Relaxed structures: YCuSe2

One point defect at a time was put into YCuSe2: Cu vacancy; Li interstitial. The perfect cell has 32 atoms. Its lattice was held, and the atoms relaxed.

YCuSe2 (P21/c), relaxed in r2SCAN:
{"group": "P2_1/c", "cell": {"a": 6.621, "b": 7.291, "c": 7.055, "beta": 96.32}, "sites": [["Cu", "4e", 0.4224, 0.1544, 0.9522], ["Se", "4e", 0.0721, 0.2253, 0.9964], ["Se", "4e", 0.4051, 0.6143, 0.2185], ["Y", "4e", 0.1955, 0.5438, 0.7999]]}

A neutral Cu vacancy in YCuSe2 (P21/c), 32-atom cell, relaxed in r2SCAN:
31
Lattice="5.8369 0 7.0192 -6.6214 7.2906 -0.0077 -6.6214 -7.2906 -0.0077" pbc="T T T"
Se -7.115 -1.664 0.015
Se -7.112 5.647 0.015
Cu -9.459 -1.137 0.332
Cu -2.84 -1.052 0.364
Y -8.083 -3.998 1.386
Y -8.055 3.306 1.382
Se -4.106 4.465 1.535
Se -4.079 -2.781 1.573
Se -9.54 0.83 1.924
Y -5.573 -0.288 2.049
Se -2.895 0.812 2.009
Y 1.054 -0.34 2.11
Cu -4.182 -4.788 3.149
Cu -4.185 2.514 3.132
Se -7.501 -1.997 3.517
Se -0.852 -1.987 3.528
Se -6.535 1.999 3.477
Se 0.097 1.996 3.468
Cu -3.256 4.814 3.845
Cu -3.166 -2.597 3.918
Y -8.476 0.332 4.9
Y -1.838 0.347 4.896
Se -4.488 -0.862 5.056
Se 2.147 -0.824 5.087
Se -3.336 -4.497 5.433
Se -3.327 2.816 5.437
Y 0.664 -3.291 5.601
Y 0.655 3.919 5.614
Cu -4.58 1.108 6.625
Se -0.295 -5.638 6.982
Se -0.339 1.663 7.002

A neutral Cu vacancy in YCuSe2 (P21/c), 32-atom cell, relaxed in PBEsol:
31
Lattice="5.7295 0 6.9692 -6.4675 7.2234 -0.0342 -6.4675 -7.2234 -0.0342" pbc="T T T"
Se -6.96 -1.624 -0.02
Se -6.956 5.617 -0.023
Cu -9.293 -1.167 0.269
Cu -2.818 -1.089 0.333
Y -7.894 -3.944 1.33
Y -7.86 3.283 1.326
Se -4.036 -2.794 1.539
Se -4.074 4.389 1.497
Se -9.24 0.785 1.869
Y -5.432 -0.282 2.024
Se -2.763 0.774 1.966
Y 1.043 -0.324 2.098
Cu -4.018 -4.795 3.126
Cu -4.024 2.453 3.105
Se -7.331 -1.992 3.439
Se -6.359 2.003 3.425
Se 0.115 2.001 3.432
Se -0.824 -1.989 3.478
Cu -3.223 4.811 3.768
Cu -3.122 -2.539 3.852
Y -8.261 0.326 4.809
Y -1.765 0.334 4.837
Se -4.42 -0.815 4.973
Se 2.053 -0.769 5.047
Se -3.197 -4.43 5.387
Se -3.151 2.831 5.37
Y 0.677 -3.27 5.555
Y 0.658 3.888 5.555
Cu -4.39 1.146 6.56
Se -0.247 -5.603 6.916
Se -0.256 1.625 6.931

A neutral Li interstitial in YCuSe2 (P21/c), 32-atom cell, relaxed in r2SCAN:
33
Lattice="5.8369 0 7.0192 -6.6214 7.2906 -0.0077 -6.6214 -7.2906 -0.0077" pbc="T T T"
Se -6.162 -5.631 0.029
Se -7.177 -1.638 0.039
Cu -2.817 -0.954 0.28
Cu -9.512 -1.06 0.415
Y -8.204 -3.949 1.402
Y -8.086 3.334 1.415
Se -4.035 -2.625 1.486
Se -4.189 4.481 1.485
Li -4.873 -4.748 1.908
Se -2.945 0.87 2.022
Y 0.952 -0.472 2.072
Y -5.608 -0.285 2.089
Se -9.634 0.896 2.096
Cu -4.22 2.542 3.225
Se -7.519 -2.003 3.501
Se -6.566 2.02 3.501
Se -0.047 1.968 3.545
Se -0.955 -1.991 3.559
Cu -3.32 -2.523 3.841
Cu -3.234 4.749 3.782
Cu 2.171 1.372 4.158
Y -8.41 0.297 4.944
Se 2.138 -0.899 5.014
Se -4.597 -0.832 5.026
Y -1.972 0.321 4.983
Se -3.253 -4.388 5.514
Se -3.352 2.826 5.547
Y 0.614 -3.297 5.607
Y 0.642 3.984 5.598
Cu -4.604 1.099 6.67
Cu 2.031 1.291 6.783
Se -0.348 1.654 7.006
Se -1.309 5.614 7.005

A neutral Li interstitial in YCuSe2 (P21/c), 32-atom cell, relaxed in PBEsol:
33
Lattice="5.7295 0 6.9692 -6.4675 7.2234 -0.0342 -6.4675 -7.2234 -0.0342" pbc="T T T"
Se -6.03 -5.609 0.008
Se -7.02 -1.605 0.011
Cu -2.769 -0.975 0.239
Cu -9.348 -1.108 0.346
Y -8.009 -3.904 1.353
Y -7.88 3.318 1.365
Se -3.97 -2.606 1.451
Se -4.153 4.388 1.467
Li -4.737 -4.73 1.851
Y -5.469 -0.263 2.048
Se -9.349 0.845 2.028
Se -2.808 0.819 1.98
Y 0.93 -0.454 2.081
Cu -4.06 2.469 3.195
Se -7.326 -2.01 3.428
Se -6.393 2.022 3.444
Se -0.938 -1.996 3.529
Se -0.046 1.966 3.516
Cu -3.187 4.743 3.712
Cu -3.287 -2.464 3.783
Cu -4.29 -5.808 4.069
Y -8.181 0.27 4.85
Y -1.919 0.305 4.918
Se 2.051 -0.854 4.969
Se -4.54 -0.782 4.976
Se -3.086 -4.307 5.434
Se -3.199 2.84 5.472
Y 0.656 3.925 5.548
Y 0.618 -3.284 5.569
Cu -4.43 1.137 6.621
Cu 2.062 1.309 6.714
Se -0.305 1.614 6.928
Se -1.238 5.571 6.925
